Computed properties of Y4Zr3TiO14 (R-3m)

Y4Zr3TiO14 was modelled from Y2Ti2O7 (Fd-3m) by replacing 75% of the Ti by Zr in an ordered pattern.

We optimised the atoms and lattice with plane-wave HSE06, keeping the symmetry. For comparison we relaxed it with r2SCAN and the machine-learned potential SevenNet-l3i5.

Computing times, on virtual CPUs of a shared AMD EPYC server
Method | k-points | One run
HSE06 | 3×3×3 | 70 s on 2 CPUs
r2SCAN | 4×4×4 | 41 s on 1 CPU
r2SCAN+D3(BJ) | 4×4×4 | 33 s on 1 CPU
DD-RSH-CAM | 2×2×2 | 1.7 min on 1 CPU
SevenNet-l3i5 | n/a | 1 s on 1 CPU
One run is the wall time to compute the 22-atom cell from scratch, at fixed geometry with those k-points, plus any analysis of its bands, orbitals and charges, which differs between methods. One run of DD-RSH-CAM leaves out the run for its permittivity. Semilocal runs correct the energies, forces and stresses of HSE06 for a coarse k-mesh, and a single run's time leaves them out.

A machine-learned potential finds that this structure, once disturbed, distorts and gains at least 18 meV per atom.

Property | Method and value
Band gap (eV) | HSE06 gives 4.54, r2SCAN gives 3.34
Formation energy (eV/atom) | HSE06 gives −3.609, r2SCAN gives −3.753, SevenNet-l3i5 gives −3.386
Volume per atom (Å³) | HSE06 gives 12.68, r2SCAN gives 12.77, SevenNet-l3i5 gives 13.17
Bulk modulus (GPa) | SevenNet-l3i5 gives 170
Harmonic-mean electron mass (m_e) | r2SCAN gives 1.039
Harmonic-mean hole mass (m_e) | r2SCAN gives 0.72

In HSE06 the gap is direct. The hybrid DD-RSH-CAM in a DFT program disagrees on the band gap, giving 5.79 eV.

At 0 K, HSE06 finds it unstable, with imaginary vibration at the zone centre (down to 82i cm⁻¹).

data_Y4Zr3TiO14
_symmetry_space_group_name_H-M 'R-3m'
_symmetry_Int_Tables_number 166
_cell_length_a 7.332
_cell_length_b 7.332
_cell_length_c 17.972
_cell_angle_alpha 90
_cell_angle_beta 90
_cell_angle_gamma 120
loop_
_atom_site_label
_atom_site_fract_x
_atom_site_fract_y
_atom_site_fract_z
O1 0 0 0.1265
O2 0.0663 0.5331 0.1125
O3 0.3787 0.1893 0.0333
Ti1 0 0 0.5
Zr1 0 0.5 0
Y1 0 0 0
Y2 0 0.5 0.5